Relaxed structures: LaNbO4

Films of LaNbO4 with (001) faces were cut to different thicknesses. Each has the bulk's composition, and bare surfaces. The in-plane lattice was held at the bulk's, and all atoms relaxed.

LaNbO4 (I41/a), relaxed in vdW-DF2 (SIESTA):
{"group": "I4_1/a", "origin": 2, "cell": {"a": 5.526, "c": 12.033}, "sites": [["La", "4b", 0, 0.25, 0.625], ["Nb", "4a", 0, 0.25, 0.125], ["O", "16f", 0.1554, 0.4976, 0.2093]]}

The (001) surface of LaNbO4 (I41/a), 5.7 Å film, relaxed in vdW-DF2 (SIESTA):
12
Lattice="5.5263 0 0 0 5.5263 0 0 0 17.8758" pbc="T T F"
O 4.34 0.997 6.529
O 1.186 4.529 6.529
La 2.763 2.763 7.464
Nb 0 0 7.566
O 1.083 1.378 8.459
O 4.444 4.148 8.459
O 3.846 1.378 9.416
O 1.681 4.148 9.416
Nb 2.763 0 10.31
La 0 2.763 10.412
O 1.577 0.997 11.347
O 3.949 4.529 11.347

The (001) surface of LaNbO4 (I41/a), 8.6 Å film, relaxed in vdW-DF2 (SIESTA):
18
Lattice="5.5263 0 0 0 5.5263 0 0 0 20.7476" pbc="T T F"
O 4.294 0.972 6.449
O 1.232 4.554 6.449
La 2.763 2.763 7.407
Nb 0 0 7.462
O 0.994 1.413 8.381
O 4.532 4.113 8.381
O 3.693 1.333 9.368
O 1.833 4.193 9.368
Nb 2.763 0 10.374
La 0 2.763 10.374
O 1.43 0.93 11.38
O 4.096 4.596 11.38
O 4.176 1.769 12.367
O 1.35 3.757 12.367
La 0 0 13.341
Nb 2.763 2.763 13.285
O 1.791 1.531 14.298
O 3.735 3.995 14.298

The (001) surface of LaNbO4 (I41/a), 11.5 Å film, relaxed in vdW-DF2 (SIESTA):
24
Lattice="5.5263 0 0 0 5.5263 0 0 0 23.6195" pbc="T T F"
O 4.298 0.975 6.38
O 1.228 4.551 6.38
La 2.763 2.763 7.338
Nb 0 0 7.394
O 0.998 1.403 8.322
O 4.528 4.124 8.322
O 3.69 1.362 9.293
O 1.837 4.164 9.293
Nb 2.763 0 10.275
La 0 2.763 10.304
O 1.411 0.854 11.304
O 4.115 4.672 11.304
O 4.115 1.909 12.316
O 1.411 3.617 12.316
La 0 0 13.316
Nb 2.763 2.763 13.344
O 1.837 1.401 14.327
O 3.69 4.125 14.327
O 4.528 1.36 15.297
O 0.998 4.166 15.297
Nb 0 2.763 16.226
La 2.763 0 16.281
O 1.228 1.788 17.24
O 4.298 3.738 17.24
